Crystal record: Sc3Hf2ZrNi6 (C2/m)

This crystal was modelled from ScZrNi2 (P4/mmm) by replacing 66.7% of the Zr by Hf in an ordered pattern.

The geometry is from r2SCAN (our DFT code, 500 eV cutoff) under symmetry constraints. Single-point runs followed with LDA (VASP). Values from PBEsol (our DFT code) and the machine-learned potential PET-OMat-S follow a separate relaxation.

Computing times, on virtual CPUs of a shared AMD EPYC server
Method | k-points | One run
r2SCAN (our DFT code) | 6×6×5 | 2.7 min on 1 CPU
PBEsol (our DFT code) | 6×6×5 | 95 s on 1 CPU
LDA (VASP) | 6×6×5 | not given
SCAN+rVV10 (VASP) | 6×6×5 | not given
r2SCAN (our DFT code, second run) | 6×6×5 | 2.3 min on 2 CPUs
PET-OMat-S | n/a | under 1 s on 1 CPU
One run is the wall time to compute the 12-atom cell from scratch, at fixed geometry with those k-points, plus any analysis of its bands, orbitals and charges, which differs between methods.

The properties listed below are for a state with no moment on Ni. The density of states is a broadened average over interpolated bands, and can be 20% or more from the value at the Fermi level itself.

The crystal is monoclinic (C2/m). Its primitive cell in POSCAR format:
Sc3Hf2ZrNi6
1.0
4.4818 0.016 3.1381
0.016 4.4818 3.1381
-4.5023 -4.5023 3.1448
Sc Ni Zr Hf
3 6 1 2
Direct
0.9985 0.9985 0.0003
0.3349 0.3349 0.3331
0.6667 0.6667 0.6667
0.9962 0.501 0.0059
0.3372 0.8324 0.3274
0.6667 0.1667 0.6667
0.501 0.9962 0.0059
0.8324 0.3372 0.3274
0.1667 0.6667 0.6667
0.1667 0.1667 0.6667
0.4998 0.4998 0.9991
0.8335 0.8335 0.3342

At 0 K, r2SCAN finds it unstable, with imaginary vibration at the zone centre (down to 31i cm⁻¹).

Property | r2SCAN | PBEsol | PET-OMat-S | LDA
Formation energy (eV/atom) | −0.431 | −0.452 | −0.457 | n/a
Volume per atom (Å³) | 15.78 | 15.44 | 16.00 | n/a
Bulk modulus (GPa) | n/a | 140 | 124 | n/a
Density of states within 0.4 eV of E_F (states/eV per atom) | 0.79 | 0.86 | n/a | 0.89
Shear modulus (GPa) | n/a | 46 | 38 | n/a
Debye temperature from elasticity (K) | n/a | 316 | 289 | n/a

It has no band gap in r2SCAN.